Relaxed structures: Ag3BrI2

One point defect at a time was put into Ag3BrI2: Br vacancy; O interstitial. The perfect cell has 30 atoms. Its lattice was held, and the atoms relaxed.

Ag3BrI2 (Cm), relaxed in r2SCAN (our DFT code):
{"group": "Cm", "cell": {"a": 7.884, "b": 13.766, "c": 4.596, "beta": 125.66}, "sites": [["Ag", "2a", 0.0046, 0, 0.0045], ["Ag", "4b", 0.4771, 0.1633, 0.9771], ["Br", "2a", 0.2355, 0, 0.7354], ["I", "4b", 0.2364, 0.3359, 0.7364]]}

Ag3BrI2 (Cm), relaxed in PBEsol (our DFT code):
{"group": "Cm", "cell": {"a": 7.75, "b": 13.495, "c": 4.505, "beta": 125.54}, "sites": [["Ag", "2a", 0.0023, 0, 0.0022], ["Ag", "4b", 0.4781, 0.1634, 0.9781], ["Br", "2a", 0.2354, 0, 0.7354], ["I", "4b", 0.2365, 0.3356, 0.7365]]}

Ag3BrI2 (Cm), relaxed in LDA (SIESTA):
{"group": "Cm", "cell": {"a": 7.64, "b": 13.431, "c": 4.484, "beta": 125.94}, "sites": [["Ag", "2a", 0.0074, 0, 0.0071], ["Ag", "4b", 0.4757, 0.1625, 0.9758], ["Br", "2a", 0.2349, 0, 0.7347], ["I", "4b", 0.2367, 0.3361, 0.7368]]}

A neutral Br vacancy in Ag3BrI2 (Cm), 30-atom cell, relaxed in r2SCAN (our DFT code):
29
Lattice="-6.8945 6.8831 -3.2029 6.8945 6.8831 3.2029 9.1927 0 -6.4058" pbc="T T T"
Br 4.553 6.883 -8.076
Ag 4.667 4.5 -6.573
Ag 4.667 9.267 -6.573
I 11.554 4.662 -5.1
I 11.554 9.104 -5.1
I 2.431 4.745 -4.749
I 6.858 4.674 -4.694
I 2.431 9.021 -4.749
I 6.858 9.092 -4.694
Ag 2.275 2.251 -3.281
Ag 11.337 6.883 -3.28
Ag 2.275 11.516 -3.281
Ag 6.948 2.183 -3.202
Ag -2.315 6.883 -3.224
Ag 16.064 6.883 -3.208
Ag 6.948 11.584 -3.202
Ag 3.496 6.883 -2.927
Ag 6.309 6.883 -2.634
I -0.205 2.222 -1.822
I -0.205 11.544 -1.822
Br -0.074 6.883 -1.677
Br 9.053 6.883 -1.695
Br 13.702 6.883 -1.684
I 4.577 2.417 -1.608
I 4.577 11.35 -1.608
Ag 4.663 5.438 -0.733
Ag 4.663 8.329 -0.733
Ag -0.138 4.624 -0.159
Ag -0.138 9.142 -0.159

A neutral Br vacancy in Ag3BrI2 (Cm), 30-atom cell, relaxed in PBEsol (our DFT code):
29
Lattice="-6.7576 6.7477 -3.153 6.7576 6.7477 3.153 9.0102 0 -6.3059" pbc="T T T"
Br 4.437 6.748 -7.956
Ag 4.564 4.416 -6.457
Ag 4.564 9.079 -6.457
I 11.344 4.559 -5.014
I 11.344 8.936 -5.014
I 2.373 4.652 -4.684
I 2.373 8.844 -4.684
I 6.723 4.574 -4.635
I 6.723 8.922 -4.635
Ag 2.222 2.223 -3.227
Ag -2.308 6.748 -3.189
Ag 11.135 6.748 -3.242
Ag 2.222 11.273 -3.227
Ag 6.8 2.16 -3.146
Ag 6.8 11.335 -3.146
Ag 3.449 6.748 -2.9
Ag 6.208 6.748 -2.609
I -0.196 2.192 -1.793
I -0.196 11.303 -1.793
Br 8.902 6.748 -1.664
I 4.48 2.374 -1.58
Br -0.142 6.748 -1.617
Br 13.435 6.748 -1.647
I 4.48 11.122 -1.58
Ag 4.591 5.33 -0.738
Ag 4.591 8.165 -0.738
Ag -0.111 4.517 -0.128
Ag -0.111 8.978 -0.128
Ag 6.709 6.748 3.123

A neutral Br vacancy in Ag3BrI2 (Cm), 30-atom cell, relaxed in LDA (SIESTA):
29
Lattice="-6.7257 6.7155 -3.0927 6.7257 6.7155 3.0927 8.9675 0 -6.1853" pbc="T T T"
Ag 2.245 6.716 -9.275
Br 4.522 6.716 -7.839
Ag 4.558 4.436 -6.342
Ag 4.558 8.995 -6.342
I 11.302 4.546 -4.899
I 11.302 8.885 -4.899
I 2.357 4.631 -4.595
I 2.357 8.8 -4.595
I 6.718 4.602 -4.547
I 6.718 8.829 -4.547
Ag 2.228 2.169 -3.211
Ag 2.228 11.262 -3.211
Ag 6.773 2.163 -3.12
Ag -2.127 6.716 -3.111
Ag 11.056 6.716 -3.1
Ag 6.773 11.268 -3.12
Ag 3.108 6.716 -2.626
Ag 5.91 6.716 -2.589
I -0.19 2.184 -1.761
I -0.19 11.247 -1.761
Br 0.188 6.716 -1.721
Br 8.776 6.716 -1.682
Br 13.389 6.716 -1.628
I 4.465 2.376 -1.542
I 4.465 11.055 -1.542
Ag 4.478 5.315 -0.656
Ag 4.478 8.116 -0.656
Ag -0.088 4.535 -0.17
Ag -0.088 8.896 -0.17

A neutral O interstitial in Ag3BrI2 (Cm), 30-atom cell, relaxed in r2SCAN (our DFT code):
31
Lattice="-6.8945 6.8831 -3.2029 6.8945 6.8831 3.2029 9.1927 0 -6.4058" pbc="T T T"
Br 4.646 6.848 -8.222
Ag 4.684 4.666 -6.706
Ag 4.713 8.985 -6.671
I 2.408 9.138 -4.964
I 7.028 9.151 -5.04
I 2.426 4.555 -4.936
I 6.921 4.58 -4.923
I 11.548 9.088 -4.938
Br 6.871 13.73 -4.828
I 11.247 4.765 -4.518
Ag 7.005 11.43 -3.363
Ag 2.253 2.286 -3.288
Ag 6.933 2.25 -3.315
Ag 2.477 6.853 -3.282
Ag 6.957 6.924 -3.334
Ag 2.517 11.446 -3.33
Ag -2.229 6.702 -3.121
Ag 11.412 7.284 -2.804
Br 0.165 6.844 -1.784
Br 4.735 6.835 -1.78
I 4.622 2.087 -1.703
Br 9.07 6.879 -1.586
I 4.768 11.32 -1.632
I 0.252 11.606 -1.65
I 0.106 2.189 -1.45
Ag 5.106 4.437 -0.382
Ag 0.113 9.147 -0.34
Ag 0.046 4.718 -0.143
Ag 4.805 8.925 -0.043
O 3.726 5.42 1.159
Ag 5.157 6.922 2.036

A neutral O interstitial in Ag3BrI2 (Cm), 30-atom cell, relaxed in PBEsol (our DFT code):
31
Lattice="-6.7576 6.7477 -3.153 6.7576 6.7477 3.153 9.0102 0 -6.3059" pbc="T T T"
Br 4.571 6.728 -8.094
Ag 4.568 4.592 -6.582
Ag 4.608 8.827 -6.546
I 2.361 4.472 -4.858
I 6.779 4.486 -4.856
I 2.353 8.958 -4.883
I 6.877 8.953 -4.939
I 11.316 8.927 -4.846
Br 6.72 13.445 -4.745
I 11.014 4.648 -4.468
Ag 6.809 2.207 -3.282
Ag 6.828 6.756 -3.267
Ag 2.449 11.21 -3.268
Ag 6.843 11.185 -3.3
Ag 2.234 2.239 -3.243
Ag 2.4 6.72 -3.232
Ag -2.167 6.595 -3.102
Ag 11.181 7.063 -2.831
Br 4.629 6.719 -1.763
I 4.55 2.061 -1.69
Br 0.152 6.726 -1.736
Br 8.899 6.736 -1.555
I 4.656 11.101 -1.596
I 0.239 11.385 -1.611
I 0.124 2.144 -1.438
Ag 5.066 4.379 -0.423
Ag 0.107 8.983 -0.289
Ag 0.041 4.614 -0.14
Ag 4.702 8.763 -0.026
O 3.697 5.295 1.12
Ag 5.051 6.804 2.025
